Computed properties of NaAuB2Te4 (I422)

NaAuB2Te4 was built from NaAgB2Se4 (I422; itself made from NaAlSe2 by substitution) by replacing Se by Te, then replacing Ag by Au.

PBEsol: plane-wave DFT (GPAW), gave the structure
PET-OMat-S: machine-learned potential, relaxed for itself

Computing times, on virtual CPUs of a shared server
Method | k-points | One run
PBEsol (GPAW) | 8×8×8 | 2.6 min on 4 CPUs
PET-OMat-S | n/a | under 1 s on 1 CPU
One run is the wall time to compute the 8-atom cell from scratch, at fixed geometry with those k-points, plus any analysis of its bands, orbitals and charges, which differs between methods.

A machine-learned potential finds that this structure, once disturbed, distorts and gains at least 114 meV per atom. The density of states is a broadened average over interpolated bands, and can be 20% or more from the value at the Fermi level itself.

data_NaAuB2Te4
_symmetry_space_group_name_H-M 'I422'
_symmetry_Int_Tables_number 97
_cell_length_a 7.686
_cell_length_b 7.686
_cell_length_c 5.985
_cell_angle_alpha 90
_cell_angle_beta 90
_cell_angle_gamma 90
loop_
_atom_site_label
_atom_site_fract_x
_atom_site_fract_y
_atom_site_fract_z
B1 0 0.5 0
Na1 0 0 0.5
Te1 0.1576 0.3424 0.25
Au1 0 0 0

Property | PBEsol | PET-OMat-S
Formation energy (eV/atom) | 0.156 | 0.147
Volume per atom (Å³) | 22.09 | 23.46
Density of states at E_F (states/eV per atom) | 0.25 | n/a

It has no band gap in PBEsol, and the states at the Fermi level are mainly Te p.

At 0 K, PET-OMat-S finds it unstable, with imaginary vibration at the zone centre (down to 53i cm⁻¹). In PBEsol it is unstable against its elements.